Crystal record: FeNbAs2Cl2 (P-6m2)

The starting structure is that of MoS2 (P6_3/mmc), with Mo replaced by equal parts of Fe and Nb and S replaced by equal parts of As and Cl in one ordered arrangement.

The geometry is from PBE+D3(BJ) (GPAW, 550 eV cutoff) under symmetry constraints. Single-point runs followed with r2SCAN+rVV10 (VASP) and all-electron LDA (FLEUR).

Computing times, on virtual CPUs of a shared server
Method | k-points | One run
PBE+D3(BJ) (GPAW) | 15×15×3 | 98 s on 8 CPUs
LDA (FLEUR) | 15×15×3 | not given
r2SCAN+rVV10 (VASP) | 15×15×3 | not given
One run is the wall time to compute the 6-atom cell from scratch, at fixed geometry with those k-points, plus any analysis of its bands, orbitals and charges, which differs between methods.

The density of states is a broadened average over interpolated bands, and can be 20% or more from the value at the Fermi level itself. The spins were started parallel, and another order may lie lower. The k-mesh alone can make changes of about 3% in the density of states, so its trend here is hardly resolved.

Method | Formation energy (eV/atom) | Spin moment per atom (μB) | Volume per atom (Å³) | Density of states at E_F (states/eV per atom)
PBE+D3(BJ) | −0.487 | 0.04 | 17.91 | 0.57
r2SCAN+rVV10 | n/a | 0.36 | n/a | 0.55
LDA | n/a | 0.00 | n/a | 0.63

It has no band gap in PBE+D3(BJ), and the states at the Fermi level are mainly Fe d and Nb d.

The crystal is hexagonal (P-6m2). Its primitive cell in fractional coordinates:
a, b, c = 3.088, 3.088, 13.017 Å; α, β, γ = 90°, 90°, 120°
Cl 0.6667 0.3333 0.3629
Cl 0.6667 0.3333 0.6371
Fe 0.6667 0.3333 0
As 0.3333 0.6667 0.1242
As 0.3333 0.6667 0.8758
Nb 0.3333 0.6667 0.5